Relaxed structures: Pb5SnS3Te3

A uniaxial stress strained Pb5SnS3Te3 along [0001]. Positive strain is tensile. The atoms and the rest of the lattice relaxed, so that the only stress is the imposed one.

Pb5SnS3Te3 (P3m1), relaxed in HSE06 (VASP):
{"group": "P3m1", "cell": {"a": 4.39, "c": 21.517}, "sites": [["Pb", "1a", 0, 0, 0.1073], ["Pb", "1b", "1/3", "2/3", 0.2594], ["Pb", "1b", "1/3", "2/3", 0.7392], ["Pb", "1c", "2/3", "1/3", 0.4122], ["Pb", "1c", "2/3", "1/3", 0.9231], ["S", "1a", 0, 0, 0.3357], ["S", "1b", "1/3", "2/3", 0.489], ["S", "1c", "2/3", "1/3", 0.1824], ["Sn", "1a", 0, 0, 0.5592], ["Te", "1a", 0, 0, 0.831], ["Te", "1b", "1/3", "2/3", 0.0147], ["Te", "1c", "2/3", "1/3", 0.6467]]}

Pb5SnS3Te3 (P3m1), -2.4% uniaxial strain along [0001], relaxed in HSE06 (VASP):
{"group": "P3m1", "cell": {"a": 4.425, "c": 20.998}, "sites": [["Pb", "1a", 0, 0, 0.1082], ["Pb", "1b", "1/3", "2/3", 0.2598], ["Pb", "1b", "1/3", "2/3", 0.7389], ["Pb", "1c", "2/3", "1/3", 0.4121], ["Pb", "1c", "2/3", "1/3", 0.9234], ["S", "1a", 0, 0, 0.3357], ["S", "1b", "1/3", "2/3", 0.4886], ["S", "1c", "2/3", "1/3", 0.1829], ["Sn", "1a", 0, 0, 0.5583], ["Te", "1a", 0, 0, 0.831], ["Te", "1b", "1/3", "2/3", 0.0152], ["Te", "1c", "2/3", "1/3", 0.6461]]}

Pb5SnS3Te3 (P3m1), -2.4% uniaxial strain along [0001], relaxed in PBEsol (GPAW):
{"group": "P3m1", "cell": {"a": 4.372, "c": 20.734}, "sites": [["Pb", "1a", 0, 0, 0.109], ["Pb", "1b", "1/3", "2/3", 0.2596], ["Pb", "1b", "1/3", "2/3", 0.7374], ["Pb", "1c", "2/3", "1/3", 0.4112], ["Pb", "1c", "2/3", "1/3", 0.9232], ["S", "1a", 0, 0, 0.337], ["S", "1b", "1/3", "2/3", 0.4891], ["S", "1c", "2/3", "1/3", 0.1845], ["Sn", "1a", 0, 0, 0.5561], ["Te", "1a", 0, 0, 0.8312], ["Te", "1b", "1/3", "2/3", 0.0163], ["Te", "1c", "2/3", "1/3", 0.6453]]}

Pb5SnS3Te3 (P3m1), -2.4% uniaxial strain along [0001], relaxed in r2SCAN (VASP):
{"group": "P3m1", "cell": {"a": 4.439, "c": 21.031}, "sites": [["Pb", "1a", 0, 0, 0.1087], ["Pb", "1b", "1/3", "2/3", 0.2597], ["Pb", "1b", "1/3", "2/3", 0.7382], ["Pb", "1c", "2/3", "1/3", 0.4115], ["Pb", "1c", "2/3", "1/3", 0.9234], ["S", "1a", 0, 0, 0.3363], ["S", "1b", "1/3", "2/3", 0.4885], ["S", "1c", "2/3", "1/3", 0.184], ["Sn", "1a", 0, 0, 0.5573], ["Te", "1a", 0, 0, 0.8311], ["Te", "1b", "1/3", "2/3", 0.0159], ["Te", "1c", "2/3", "1/3", 0.6456]]}

Pb5SnS3Te3 (P3m1), -1.2% uniaxial strain along [0001], relaxed in HSE06 (VASP):
{"group": "P3m1", "cell": {"a": 4.407, "c": 21.256}, "sites": [["Pb", "1a", 0, 0, 0.1077], ["Pb", "1b", "1/3", "2/3", 0.2595], ["Pb", "1b", "1/3", "2/3", 0.7391], ["Pb", "1c", "2/3", "1/3", 0.4121], ["Pb", "1c", "2/3", "1/3", 0.9232], ["S", "1a", 0, 0, 0.3357], ["S", "1b", "1/3", "2/3", 0.4888], ["S", "1c", "2/3", "1/3", 0.1827], ["Sn", "1a", 0, 0, 0.5588], ["Te", "1a", 0, 0, 0.831], ["Te", "1b", "1/3", "2/3", 0.0149], ["Te", "1c", "2/3", "1/3", 0.6464]]}

Pb5SnS3Te3 (P3m1), -1.2% uniaxial strain along [0001], relaxed in PBEsol (GPAW):
{"group": "P3m1", "cell": {"a": 4.353, "c": 20.989}, "sites": [["Pb", "1a", 0, 0, 0.1085], ["Pb", "1b", "1/3", "2/3", 0.2594], ["Pb", "1b", "1/3", "2/3", 0.7376], ["Pb", "1c", "2/3", "1/3", 0.4113], ["Pb", "1c", "2/3", "1/3", 0.923], ["S", "1a", 0, 0, 0.337], ["S", "1b", "1/3", "2/3", 0.4894], ["S", "1c", "2/3", "1/3", 0.1843], ["Sn", "1a", 0, 0, 0.5567], ["Te", "1a", 0, 0, 0.8312], ["Te", "1b", "1/3", "2/3", 0.0161], ["Te", "1c", "2/3", "1/3", 0.6457]]}

Pb5SnS3Te3 (P3m1), -1.2% uniaxial strain along [0001], relaxed in r2SCAN (VASP):
{"group": "P3m1", "cell": {"a": 4.421, "c": 21.29}, "sites": [["Pb", "1a", 0, 0, 0.1081], ["Pb", "1b", "1/3", "2/3", 0.2594], ["Pb", "1b", "1/3", "2/3", 0.7382], ["Pb", "1c", "2/3", "1/3", 0.4114], ["Pb", "1c", "2/3", "1/3", 0.9231], ["S", "1a", 0, 0, 0.3364], ["S", "1b", "1/3", "2/3", 0.4889], ["S", "1c", "2/3", "1/3", 0.1838], ["Sn", "1a", 0, 0, 0.5577], ["Te", "1a", 0, 0, 0.8312], ["Te", "1b", "1/3", "2/3", 0.0157], ["Te", "1c", "2/3", "1/3", 0.646]]}

Pb5SnS3Te3 (P3m1), +1.2% uniaxial strain along [0001], relaxed in HSE06 (VASP):
{"group": "P3m1", "cell": {"a": 4.373, "c": 21.772}, "sites": [["Pb", "1a", 0, 0, 0.1059], ["Pb", "1b", "1/3", "2/3", 0.258], ["Pb", "1b", "1/3", "2/3", 0.7381], ["Pb", "1c", "2/3", "1/3", 0.411], ["Pb", "1c", "2/3", "1/3", 0.9218], ["S", "1a", 0, 0, 0.3372], ["S", "1b", "1/3", "2/3", 0.4907], ["S", "1c", "2/3", "1/3", 0.1837], ["Sn", "1a", 0, 0, 0.5585], ["Te", "1a", 0, 0, 0.8319], ["Te", "1b", "1/3", "2/3", 0.0154], ["Te", "1c", "2/3", "1/3", 0.6477]]}

Pb5SnS3Te3 (P3m1), +1.2% uniaxial strain along [0001], relaxed in PBEsol (GPAW):
{"group": "P3m1", "cell": {"a": 4.317, "c": 21.499}, "sites": [["Pb", "1a", 0, 0, 0.1073], ["Pb", "1b", "1/3", "2/3", 0.2588], ["Pb", "1b", "1/3", "2/3", 0.7377], ["Pb", "1c", "2/3", "1/3", 0.4112], ["Pb", "1c", "2/3", "1/3", 0.9224], ["S", "1a", 0, 0, 0.3372], ["S", "1b", "1/3", "2/3", 0.4902], ["S", "1c", "2/3", "1/3", 0.1841], ["Sn", "1a", 0, 0, 0.5575], ["Te", "1a", 0, 0, 0.8314], ["Te", "1b", "1/3", "2/3", 0.0158], ["Te", "1c", "2/3", "1/3", 0.6464]]}

Pb5SnS3Te3 (P3m1), +1.2% uniaxial strain along [0001], relaxed in r2SCAN (VASP):
{"group": "P3m1", "cell": {"a": 4.386, "c": 21.807}, "sites": [["Pb", "1a", 0, 0, 0.1064], ["Pb", "1b", "1/3", "2/3", 0.2582], ["Pb", "1b", "1/3", "2/3", 0.7376], ["Pb", "1c", "2/3", "1/3", 0.4108], ["Pb", "1c", "2/3", "1/3", 0.922], ["S", "1a", 0, 0, 0.3374], ["S", "1b", "1/3", "2/3", 0.4904], ["S", "1c", "2/3", "1/3", 0.1844], ["Sn", "1a", 0, 0, 0.5579], ["Te", "1a", 0, 0, 0.8318], ["Te", "1b", "1/3", "2/3", 0.0159], ["Te", "1c", "2/3", "1/3", 0.6471]]}

Pb5SnS3Te3 (P3m1), +2.4% uniaxial strain along [0001], relaxed in HSE06 (VASP):
{"group": "P3m1", "cell": {"a": 4.362, "c": 22.03}, "sites": [["Pb", "1a", 0, 0, 0.1033], ["Pb", "1b", "1/3", "2/3", 0.2556], ["Pb", "1b", "1/3", "2/3", 0.7359], ["Pb", "1c", "2/3", "1/3", 0.409], ["Pb", "1c", "2/3", "1/3", 0.9194], ["S", "1a", 0, 0, 0.3398], ["S", "1b", "1/3", "2/3", 0.4937], ["S", "1c", "2/3", "1/3", 0.1861], ["Sn", "1a", 0, 0, 0.5573], ["Te", "1a", 0, 0, 0.8334], ["Te", "1b", "1/3", "2/3", 0.0169], ["Te", "1c", "2/3", "1/3", 0.6495]]}

Pb5SnS3Te3 (P3m1), +2.4% uniaxial strain along [0001], relaxed in PBEsol (GPAW):
{"group": "P3m1", "cell": {"a": 4.3, "c": 21.754}, "sites": [["Pb", "1a", 0, 0, 0.1064], ["Pb", "1b", "1/3", "2/3", 0.258], ["Pb", "1b", "1/3", "2/3", 0.7372], ["Pb", "1c", "2/3", "1/3", 0.4105], ["Pb", "1c", "2/3", "1/3", 0.9218], ["S", "1a", 0, 0, 0.3379], ["S", "1b", "1/3", "2/3", 0.4911], ["S", "1c", "2/3", "1/3", 0.1847], ["Sn", "1a", 0, 0, 0.5574], ["Te", "1a", 0, 0, 0.8319], ["Te", "1b", "1/3", "2/3", 0.0161], ["Te", "1c", "2/3", "1/3", 0.647]]}

Pb5SnS3Te3 (P3m1), +2.4% uniaxial strain along [0001], relaxed in r2SCAN (VASP):
{"group": "P3m1", "cell": {"a": 4.375, "c": 22.065}, "sites": [["Pb", "1a", 0, 0, 0.1039], ["Pb", "1b", "1/3", "2/3", 0.256], ["Pb", "1b", "1/3", "2/3", 0.7355], ["Pb", "1c", "2/3", "1/3", 0.4088], ["Pb", "1c", "2/3", "1/3", 0.9196], ["S", "1a", 0, 0, 0.34], ["S", "1b", "1/3", "2/3", 0.4933], ["S", "1c", "2/3", "1/3", 0.1867], ["Sn", "1a", 0, 0, 0.5566], ["Te", "1a", 0, 0, 0.8333], ["Te", "1b", "1/3", "2/3", 0.0173], ["Te", "1c", "2/3", "1/3", 0.6489]]}

Pb5SnS3Te3 (P3m1), +2.4% uniaxial strain along [0001], other dimensions held, relaxed in HSE06 (VASP):
{"group": "P3m1", "cell": {"a": 4.39, "c": 22.03}, "sites": [["Pb", "1a", 0, 0, 0.1026], ["Pb", "1b", "1/3", "2/3", 0.2549], ["Pb", "1b", "1/3", "2/3", 0.7354], ["Pb", "1c", "2/3", "1/3", 0.4083], ["Pb", "1c", "2/3", "1/3", 0.9188], ["S", "1a", 0, 0, 0.3405], ["S", "1b", "1/3", "2/3", 0.4944], ["S", "1c", "2/3", "1/3", 0.1868], ["Sn", "1a", 0, 0, 0.5568], ["Te", "1a", 0, 0, 0.8339], ["Te", "1b", "1/3", "2/3", 0.0173], ["Te", "1c", "2/3", "1/3", 0.6502]]}

Pb5SnS3Te3 (P3m1), +2.4% uniaxial strain along [0001], other dimensions held, relaxed in PBEsol (GPAW):
{"group": "P3m1", "cell": {"a": 4.335, "c": 21.754}, "sites": [["Pb", "1a", 0, 0, 0.1058], ["Pb", "1b", "1/3", "2/3", 0.2574], ["Pb", "1b", "1/3", "2/3", 0.7369], ["Pb", "1c", "2/3", "1/3", 0.4101], ["Pb", "1c", "2/3", "1/3", 0.9212], ["S", "1a", 0, 0, 0.3384], ["S", "1b", "1/3", "2/3", 0.4917], ["S", "1c", "2/3", "1/3", 0.1851], ["Sn", "1a", 0, 0, 0.5572], ["Te", "1a", 0, 0, 0.8322], ["Te", "1b", "1/3", "2/3", 0.0163], ["Te", "1c", "2/3", "1/3", 0.6476]]}

Pb5SnS3Te3 (P3m1), +2.4% uniaxial strain along [0001], other dimensions held, relaxed in r2SCAN (VASP):
{"group": "P3m1", "cell": {"a": 4.403, "c": 22.065}, "sites": [["Pb", "1a", 0, 0, 0.103], ["Pb", "1b", "1/3", "2/3", 0.2551], ["Pb", "1b", "1/3", "2/3", 0.7347], ["Pb", "1c", "2/3", "1/3", 0.408], ["Pb", "1c", "2/3", "1/3", 0.9187], ["S", "1a", 0, 0, 0.341], ["S", "1b", "1/3", "2/3", 0.4943], ["S", "1c", "2/3", "1/3", 0.1877], ["Sn", "1a", 0, 0, 0.556], ["Te", "1a", 0, 0, 0.834], ["Te", "1b", "1/3", "2/3", 0.0179], ["Te", "1c", "2/3", "1/3", 0.6496]]}
